Relaxed structures: ZnWO4

The amount of Sc in ZnWO4 was varied, by putting it in place of one Zn atom in cells of 48 and 24 atoms. In each cell the atoms and the lattice relaxed.

Sc substituting for Zn in ZnWO4 (P2/c), 12.5% Sc, relaxed in r2SCAN:
{"group": "C2", "cell": {"a": 13.528, "b": 11.447, "c": 9.384, "beta": 133.18}, "sites": [["O", "4c", 0.0745, 0.3147, 0.1955], ["O", "4c", 0.0761, 0.8142, 0.6972], ["O", "4c", 0.0769, 0.8128, 0.1988], ["O", "4c", 0.0774, 0.3135, 0.6981], ["O", "4c", 0.0929, 0.0726, 0.2329], ["O", "4c", 0.0931, 0.0733, 0.7361], ["O", "4c", 0.0942, 0.5725, 0.7351], ["O", "4c", 0.0949, 0.5711, 0.2376], ["O", "4c", 0.1541, 0.6767, 0.0134], ["O", "4c", 0.1556, 0.1784, 0.5131], ["O", "4c", 0.1565, 0.677, 0.5146], ["O", "4c", 0.1575, 0.1784, 0.0151], ["O", "4c", 0.1728, 0.9365, 0.0528], ["O", "4c", 0.1734, 0.9375, 0.5511], ["O", "4c", 0.1736, 0.4359, 0.5529], ["O", "4c", 0.1754, 0.4371, 0.0523], ["Sc", "2a", 0, 0.4635, 0], ["W", "4c", 0.0002, 0.7171, 0.749], ["W", "4c", 0.0006, 0.2163, 0.748], ["W", "4c", 0.2475, 0.0332, 0.4934], ["W", "4c", 0.2483, 0.035, 0.0023], ["Zn", "2a", 0, 0.9622, 0], ["Zn", "2b", 0, 0.4645, 0.5], ["Zn", "2b", 0, 0.9653, 0.5], ["Zn", "4c", 0.2476, 0.7841, 0.7466], ["Zn", "4c", 0.2487, 0.7842, 0.2487]]}

Sc substituting for Zn in ZnWO4 (P2/c), 12.5% Sc, relaxed in PBEsol:
{"group": "C2", "cell": {"a": 13.506, "b": 11.43, "c": 9.366, "beta": 133.16}, "sites": [["O", "4c", 0.0741, 0.315, 0.1946], ["O", "4c", 0.0761, 0.8143, 0.6967], ["O", "4c", 0.0769, 0.8128, 0.1983], ["O", "4c", 0.0774, 0.3134, 0.6976], ["O", "4c", 0.0921, 0.0728, 0.232], ["O", "4c", 0.0926, 0.0734, 0.7354], ["O", "4c", 0.0933, 0.5726, 0.7341], ["O", "4c", 0.0942, 0.5712, 0.2369], ["O", "4c", 0.1548, 0.6764, 0.0141], ["O", "4c", 0.1565, 0.1783, 0.5139], ["O", "4c", 0.1573, 0.6768, 0.5156], ["O", "4c", 0.1581, 0.1784, 0.0159], ["O", "4c", 0.1729, 0.9365, 0.0535], ["O", "4c", 0.1733, 0.9374, 0.5517], ["O", "4c", 0.1735, 0.4359, 0.5534], ["O", "4c", 0.1752, 0.437, 0.0527], ["Sc", "2a", 0, 0.4634, 0], ["W", "4c", 0.0001, 0.7165, 0.7488], ["W", "4c", 0.0006, 0.2156, 0.7481], ["W", "4c", 0.2475, 0.0338, 0.4936], ["W", "4c", 0.2485, 0.0356, 0.0023], ["Zn", "2a", 0, 0.9616, 0], ["Zn", "2b", 0, 0.4637, 0.5], ["Zn", "2b", 0, 0.9647, 0.5], ["Zn", "4c", 0.2479, 0.7849, 0.7468], ["Zn", "4c", 0.2487, 0.7848, 0.2485]]}

Sc substituting for Zn in ZnWO4 (P2/c), 12.5% Sc, relaxed in r2SCAN+D3(BJ)-ATM:
{"group": "C2", "cell": {"a": 13.511, "b": 11.415, "c": 9.365, "beta": 133.16}, "sites": [["O", "4c", 0.0745, 0.3149, 0.1955], ["O", "4c", 0.0761, 0.8146, 0.6971], ["O", "4c", 0.0769, 0.8133, 0.1988], ["O", "4c", 0.0774, 0.314, 0.6981], ["O", "4c", 0.0927, 0.0726, 0.2323], ["O", "4c", 0.0931, 0.0733, 0.7357], ["O", "4c", 0.094, 0.5725, 0.7346], ["O", "4c", 0.095, 0.5713, 0.2376], ["O", "4c", 0.154, 0.6765, 0.0136], ["O", "4c", 0.1557, 0.1783, 0.5135], ["O", "4c", 0.1567, 0.677, 0.5152], ["O", "4c", 0.1577, 0.1784, 0.0155], ["O", "4c", 0.1729, 0.936, 0.0529], ["O", "4c", 0.1734, 0.9371, 0.5512], ["O", "4c", 0.1736, 0.4355, 0.553], ["O", "4c", 0.1753, 0.4366, 0.0524], ["Sc", "2a", 0, 0.4636, 0], ["W", "4c", 0.0001, 0.7171, 0.7488], ["W", "4c", 0.0007, 0.2162, 0.748], ["W", "4c", 0.2474, 0.0332, 0.4932], ["W", "4c", 0.2484, 0.035, 0.0024], ["Zn", "2a", 0, 0.9617, 0], ["Zn", "2b", 0, 0.4641, 0.5], ["Zn", "2b", 0, 0.965, 0.5], ["Zn", "4c", 0.2478, 0.7847, 0.7468], ["Zn", "4c", 0.2487, 0.7845, 0.2486]]}

Sc substituting for Zn in ZnWO4 (P2/c), 25% Sc, spin-polarized, relaxed in r2SCAN:
24
Lattice="-4.6344 0 -4.9465 4.79 0 -4.9939 -4.7122 -5.6969 0.0237" pbc="T T T"
W -2.22 -3.881 -8.686
Zn 0.134 -1.038 -8.738
O -5.714 -5.012 -7.947
O -1.214 -2.236 -7.766
O -3.273 -3.45 -7.146
O 1.232 -0.676 -6.985
Sc -4.615 -4.717 -6.189
W -2.239 -1.815 -6.215
O 3.66 -0.714 -5.502
O -1.038 -0.676 -5.441
O -1.265 -3.449 -5.292
O -5.957 -3.45 -5.233
O -3.293 -2.256 -4.655
O 1.408 -2.236 -4.659
O -8.195 -4.982 -4.453
O -3.516 -5.012 -4.431
W -2.298 -3.842 -3.716
Zn 0.061 -1.038 -3.688
O -5.824 -4.982 -2.931
O -1.302 -2.256 -2.776
O -3.331 -3.449 -2.139
O 1.169 -0.714 -1.977
Zn -4.693 -4.67 -1.219
W -2.357 -1.815 -1.216

Sc substituting for Zn in ZnWO4 (P2/c), 25% Sc, spin-polarized, relaxed in PBEsol:
24
Lattice="-4.6299 0 -4.9401 4.777 0 -4.9796 -4.7035 -5.6902 0.0197" pbc="T T T"
W -2.223 -3.87 -8.67
Zn 0.135 -1.031 -8.723
O -5.716 -4.999 -7.921
O -1.218 -2.232 -7.761
O -3.273 -3.448 -7.117
O 1.221 -0.675 -6.965
Sc -4.612 -4.709 -6.18
W -2.237 -1.817 -6.205
O 3.65 -0.711 -5.482
O -1.037 -0.675 -5.435
O -1.263 -3.443 -5.28
O -5.951 -3.448 -5.243
O -3.29 -2.254 -4.643
O 1.402 -2.232 -4.639
O -8.197 -4.982 -4.445
O -3.507 -4.999 -4.439
W -2.297 -3.838 -3.71
Zn 0.048 -1.031 -3.676
O -5.803 -4.982 -2.936
O -1.304 -2.254 -2.777
O -3.33 -3.443 -2.141
O 1.164 -0.711 -1.977
Zn -4.685 -4.682 -1.22
W -2.356 -1.817 -1.215

Sc substituting for Zn in ZnWO4 (P2/c), 25% Sc, spin-polarized, relaxed in r2SCAN+D3(BJ)-ATM:
24
Lattice="-4.6254 0 -4.9394 4.78 0 -4.9861 -4.7027 -5.6824 0.0233" pbc="T T T"
W -2.216 -3.871 -8.673
Zn 0.131 -1.031 -8.727
O -5.7 -5.007 -7.935
O -1.209 -2.231 -7.755
O -3.27 -3.439 -7.136
O 1.229 -0.67 -6.977
Sc -4.606 -4.701 -6.18
W -2.233 -1.809 -6.204
O 3.651 -0.708 -5.494
O -1.036 -0.67 -5.429
O -1.26 -3.439 -5.286
O -5.942 -3.439 -5.224
O 1.403 -2.231 -4.652
O -3.29 -2.252 -4.649
O -8.179 -4.974 -4.449
O -3.512 -5.007 -4.425
W -2.293 -3.834 -3.71
Zn 0.062 -1.031 -3.68
O -5.813 -4.974 -2.925
O -1.297 -2.252 -2.772
O -3.327 -3.439 -2.134
O 1.167 -0.708 -1.974
Zn -4.683 -4.662 -1.217
W -2.354 -1.809 -1.217
